Relaxed structures: Ba2TiSnO6

One point defect at a time was put into Ba2TiSnO6: O vacancy; Ba vacancy. The perfect cell has 30 atoms. Its lattice was held, and the atoms relaxed.

A neutral O vacancy in Ba2TiSnO6 (Fm-3m), 30-atom cell, relaxed in PBEsol:
{"group": "Fmm2", "cell": {"a": 8.089, "b": 24.267, "c": 8.089}, "sites": [["Ba", "8b", 0.25, 0.25, 0.2506], ["Ba", "16e", 0.247, 0.0859, 0.2432], ["O", "4a", 0, 0, 0.2452], ["O", "8c", 0, 0.0808, 0.5042], ["O", "8c", 0, 0.0891, 0.0107], ["O", "8c", 0, 0.1663, 0.7569], ["O", "8c", 0, 0.1673, 0.2468], ["O", "8c", 0, 0.2482, 0.0025], ["O", "8d", 0.2274, 0, 0.5247], ["O", "16e", 0.2442, 0.1671, 0.0014], ["Sn", "4a", 0, 0, 0.9722], ["Sn", "8c", 0, 0.1671, 0.5004], ["Ti", "4a", 0, 0, 0.4694], ["Ti", "8c", 0, 0.1668, 0.9989]]}
